Crystal record: BaCaBiTaO6 (R3)

BaCaBiTaO6 was derived from Ca2BiSbO6 (R-3) by replacing 50% of the Ca by Ba in an ordered pattern, then replacing Sb by Ta.

Method
Structure relaxed by r2SCAN in our DFT code. Relaxed separately: the hybrid HSE06 (VASP) and PBEsol (our DFT code).

Computing times, on virtual CPUs of a shared AMD EPYC server
Method | k-points | One run
r2SCAN (our DFT code) | 6×6×6 | 97 s on 1 CPU
PBEsol (our DFT code) | 6×6×6 | 60 s on 1 CPU
r2SCAN+D3(BJ) (our DFT code) | 6×6×6 | 57 s on 1 CPU
SOGGA11-X (VASP) | 3×3×3 | not given
HSE06 (VASP) | 3×3×3 | not given
One run is the wall time to compute the 10-atom cell from scratch, at fixed geometry with those k-points, plus any analysis of its bands, orbitals and charges, which differs between methods. Semilocal runs correct the energies, forces and stresses of SOGGA11-X (VASP) and HSE06 (VASP) for a coarse k-mesh, and a single run's time leaves them out.

Spin-orbit coupling is left out of the properties listed below, though the crystal holds Bi. A static permittivity above about 25 can be sensitive to the pseudopotentials for Ba and Ta. Programs then differ by 10 to 40%, and two that agree can share an error. The HSE06 k-mesh is coarse, which can put its gap about 0.05 eV off.

Structure
data_BaCaBiTaO6
_symmetry_space_group_name_H-M 'R3'
_symmetry_Int_Tables_number 146
_cell_length_a 5.983
_cell_length_b 5.983
_cell_length_c 14.563
_cell_angle_alpha 90
_cell_angle_beta 90
_cell_angle_gamma 120
loop_
_atom_site_label
_atom_site_fract_x
_atom_site_fract_y
_atom_site_fract_z
O1 0.0387 0.4552 0.2558
O2 0.304 0.3769 0.0934
Ba1 0 0 0.2446
Ca1 0 0 0.7176
Ta1 0 0 0.4951
Bi1 0 0 0.995

Properties
Property | r2SCAN | HSE06 | PBEsol
Band gap (eV) | 3.31 | 4.04 | 2.85
Formation energy (eV/atom) | −2.747 | −2.604 | −2.602
Volume per atom (Å³) | 15.05 | 15.03 | 14.82
Mean static permittivity | 37.1 | n/a | 39.5
Bulk modulus (GPa) | n/a | n/a | 118
Mean electronic permittivity | 4.87 | n/a | 5.42

In r2SCAN the valence edge is mainly O p; the conduction edge is mainly Bi p and Ta d. SOGGA11-X typically makes a semiconductor's gap 1.6 eV too wide. The hybrid SOGGA11-X in the program VASP disagrees on the band gap, giving 6.05 eV.

Stability
At 0 K, r2SCAN finds no imaginary vibration at the zone centre.